Relaxed structures: InGa4As2Sb3

One point defect at a time was put into InGa4As2Sb3: As-on-Ga antisite (next to 1 As and 3 Sb); Ga-on-As antisite; Sb vacancy (next to 4 Ga). The perfect cell has 30 atoms. Its lattice was held, and the atoms relaxed.

InGa4As2Sb3 (Cm), relaxed in PBEsol:
{"group": "Cm", "cell": {"a": 7.36, "b": 21.303, "c": 4.249, "beta": 125.25}, "sites": [["As", "4b", 0.2581, 0.1032, 0.2581], ["Ga", "4b", 0.0142, 0.1955, 0.0142], ["Ga", "4b", 0.4805, 0.1038, 0.9806], ["In", "2a", 0.0138, 0, 0.014], ["Sb", "2a", 0.2184, 0.5, 0.2186], ["Sb", "4b", 0.256, 0.2997, 0.2559]]}

A neutral As-on-Ga antisite (next to 1 As and 3 Sb) in InGa4As2Sb3 (Cm), 30-atom cell, relaxed in PBEsol:
30
Lattice="4.2493 0 6.0106 8.4973 0 -6.0098 -2.1246 10.6513 -3.0053" pbc="T T T"
As 6.372 8.45 -7.477
Ga 4.281 8.462 -6.114
Ga 8.489 4.128 -5.954
In 8.49 0 -5.932
Sb 8.492 10.638 -4.695
Sb 8.554 6.368 -4.551
As 8.499 2.191 -4.461
Sb 4.183 6.371 -4.53
Ga 6.38 2.181 -3.144
Ga 2.118 6.496 -2.9
As 6.377 6.486 -2.884
Ga 10.621 6.48 -2.922
Sb 6.389 0.006 -1.684
Sb 2.125 4.267 -1.47
Sb 10.619 4.255 -1.488
As 2.131 8.476 -1.458
Sb 6.365 4.141 -1.398
As 6.373 8.568 -1.366
Ga -0.001 8.456 -0.148
Ga 4.226 8.464 -0.091
In 4.256 0.014 0.067
In 8.503 0.039 0.084
Ga 8.526 4.138 0.081
Ga 4.221 4.167 0.111
Sb 4.253 6.395 1.545
As 4.242 2.196 1.556
As 8.506 2.21 1.564
Ga 2.121 2.187 2.881
Ga 6.372 2.217 2.878
Sb 6.368 0.02 4.328

A neutral Ga-on-As antisite in InGa4As2Sb3 (Cm), 30-atom cell, relaxed in PBEsol:
30
Lattice="4.2493 0 6.0106 8.4973 0 -6.0098 -2.1246 10.6513 -3.0053" pbc="T T T"
In 6.378 10.633 -8.782
Ga 6.385 8.423 -7.423
Ga 4.211 8.437 -6.236
Ga 8.495 4.217 -5.898
Sb 4.232 10.625 -4.739
Sb 8.575 10.608 -4.682
Sb 4.231 6.413 -4.51
Sb 8.532 6.438 -4.463
As 8.504 2.251 -4.449
Ga 6.364 2.21 -3.126
Ga 6.358 6.502 -2.954
Ga 2.12 6.48 -2.92
Ga 10.628 6.46 -2.836
Sb 10.628 4.217 -1.459
Sb 2.122 4.266 -1.461
Sb 6.373 4.283 -1.487
As 2.168 8.455 -1.463
As 6.328 8.465 -1.472
Ga 0.033 8.445 -0.189
Ga 4.244 8.45 -0.095
In 8.499 -0.001 0.032
In 4.244 0.004 0.077
Ga 4.253 4.17 0.085
Ga 8.489 4.174 0.087
As 8.494 2.189 1.532
As 4.249 2.201 1.554
Sb 4.235 6.381 1.551
Ga 2.125 2.164 2.906
Ga 6.374 2.203 2.889
Sb 6.329 0.007 4.347

A neutral Sb vacancy (next to 4 Ga) in InGa4As2Sb3 (Cm), 30-atom cell, relaxed in PBEsol:
29
Lattice="4.2493 0 6.0106 8.4973 0 -6.0098 -2.1246 10.6513 -3.0053" pbc="T T T"
As 6.311 8.428 -7.538
Ga 4.304 8.467 -6.083
Ga 8.466 4.708 -5.98
In 8.411 0.098 -5.936
Sb 8.467 10.372 -4.848
As 8.472 2.462 -4.572
Sb 4.504 6.408 -4.418
Ga 6.443 2.262 -3.076
Ga 2.188 6.487 -2.983
Ga 9.899 6.5 -3.03
Ga 6.879 6.507 -2.945
In 2.117 10.628 -2.892
Sb 6.438 0.029 -1.632
Sb 2.142 4.301 -1.477
Sb 10.564 4.292 -1.545
Sb 6.437 4.324 -1.412
As 2.121 8.396 -1.436
As 6.447 8.439 -1.416
Ga -0.05 7.783 -0.097
Ga 4.244 8.334 -0.121
In 8.611 0.011 0.141
Ga 4.24 4.261 0.12
Ga 8.553 4.179 0.152
Sb 4.231 10.598 1.312
As 4.249 2.209 1.532
As 8.538 2.212 1.622
Sb 4.038 6.395 1.675
Ga 2.087 2.118 2.857
Ga 6.352 2.178 2.913
